Relaxed structures: Zr4NiCu

Films of Zr4NiCu with (101) faces were cut to different thicknesses. Each has the bulk's composition, and bare surfaces. The in-plane lattice was held at the bulk's, and all atoms relaxed.

The (101) surface of Zr4NiCu (P4/mcc), 4.0 Å film, relaxed in r2SCAN:
12
Lattice="6.5815 0 0 0 8.3696 0 0 0 15.7526" pbc="T T F"
Zr 0.993 5.261 6.608
Zr 4.249 0.862 6.688
Cu 3.293 3.456 6.881
Ni 6.555 7.72 7.015
Zr 1.001 1.79 7.259
Zr 4.389 5.999 7.288
Zr 5.58 3.432 8.494
Zr 2.192 7.592 8.465
Ni 0.026 5.871 8.738
Cu 3.289 1.766 8.871
Zr 2.332 4.359 9.064
Zr 5.589 8.33 9.144

The (101) surface of Zr4NiCu (P4/mcc), 4.0 Å film, relaxed in PBEsol:
12
Lattice="6.5298 0 0 0 8.268 0 0 0 15.7526" pbc="T T F"
Zr 0.972 5.148 6.623
Zr 4.209 0.825 6.685
Cu 3.262 3.405 6.886
Ni 6.496 7.607 7
Zr 0.989 1.764 7.279
Zr 4.348 5.925 7.313
Zr 2.182 7.501 8.44
Zr 5.541 3.394 8.474
Ni 0.034 5.819 8.753
Cu 3.268 1.753 8.866
Zr 5.558 0.01 9.129
Zr 2.32 4.333 9.068

The (101) surface of Zr4NiCu (P4/mcc), 6.0 Å film, relaxed in r2SCAN:
18
Lattice="6.5815 0 0 0 8.3696 0 0 0 17.7552" pbc="T T F"
Zr 4.411 1.027 6.57
Zr 0.934 5.447 6.615
Cu 3.258 3.518 6.755
Ni 6.452 7.742 6.953
Zr 1.098 1.768 7.244
Zr 4.376 6.092 7.299
Zr 5.611 3.451 8.5
Zr 2.261 7.635 8.651
Cu 3.361 1.824 8.878
Ni 0.01 6.008 8.878
Zr 2.261 4.381 9.104
Zr 5.611 0.196 9.255
Zr 1.098 1.879 10.511
Zr 4.376 5.924 10.456
Ni 6.452 4.274 10.803
Cu 3.258 0.129 11
Zr 0.934 6.57 11.14
Zr 4.411 2.62 11.185

The (101) surface of Zr4NiCu (P4/mcc), 6.0 Å film, relaxed in PBEsol:
18
Lattice="6.5298 0 0 0 8.268 0 0 0 17.7552" pbc="T T F"
Zr 4.346 0.955 6.608
Zr 0.955 5.318 6.642
Cu 3.232 3.453 6.79
Ni 6.424 7.613 6.965
Zr 1.067 1.739 7.27
Zr 4.343 5.991 7.32
Zr 5.565 3.399 8.5
Zr 2.248 7.54 8.617
Cu 3.32 1.801 8.878
Ni 0.016 5.935 8.878
Zr 2.248 4.33 9.138
Zr 5.565 0.204 9.255
Zr 4.343 5.879 10.436
Zr 1.067 1.864 10.486
Ni 6.424 4.258 10.791
Cu 3.232 0.15 10.965
Zr 4.346 2.648 11.147
Zr 0.955 6.553 11.113

The (101) surface of Zr4NiCu (P4/mcc), 8.0 Å film, relaxed in r2SCAN:
24
Lattice="6.5815 0 0 0 8.3696 0 0 0 19.7577" pbc="T T F"
Zr 4.281 0.947 6.569
Zr 0.907 5.336 6.613
Cu 3.18 3.479 6.81
Ni 6.396 7.674 6.916
Zr 0.975 1.742 7.205
Zr 4.351 6.031 7.327
Zr 5.561 3.438 8.494
Zr 2.203 7.617 8.5
Cu 3.271 1.798 8.81
Ni 6.555 5.976 8.847
Zr 5.544 0.183 9.218
Zr 2.211 4.407 9.172
Zr 1.038 1.889 10.539
Zr 4.371 6.035 10.586
Cu 3.311 0.275 10.947
Ni 0.027 4.467 10.911
Zr 4.379 2.825 11.258
Zr 1.021 7.004 11.264
Zr 2.23 4.411 12.43
Zr 5.607 0.331 12.553
Ni 0.186 2.769 12.842
Cu 3.401 6.964 12.948
Zr 5.675 5.107 13.145
Zr 2.3 1.126 13.189

The (101) surface of Zr4NiCu (P4/mcc), 8.0 Å film, relaxed in PBEsol:
24
Lattice="6.5298 0 0 0 8.268 0 0 0 19.7577" pbc="T T F"
Zr 4.243 0.898 6.612
Zr 0.904 5.221 6.654
Cu 3.155 3.416 6.841
Ni 6.348 7.552 6.944
Zr 0.961 1.711 7.244
Zr 4.3 5.934 7.352
Zr 5.513 3.388 8.506
Zr 2.181 7.52 8.509
Cu 3.243 1.778 8.832
Ni 6.501 5.903 8.868
Zr 5.499 0.184 9.233
Zr 2.192 4.356 9.197
Zr 1.031 1.864 10.524
Zr 4.337 5.959 10.561
Cu 3.286 0.269 10.926
Ni 0.028 4.413 10.89
Zr 4.349 2.795 11.248
Zr 1.017 6.927 11.252
Zr 2.23 4.382 12.405
Zr 5.569 0.337 12.514
Ni 0.182 2.764 12.814
Cu 3.375 6.9 12.916
Zr 2.287 1.149 13.145
Zr 5.626 5.094 13.104
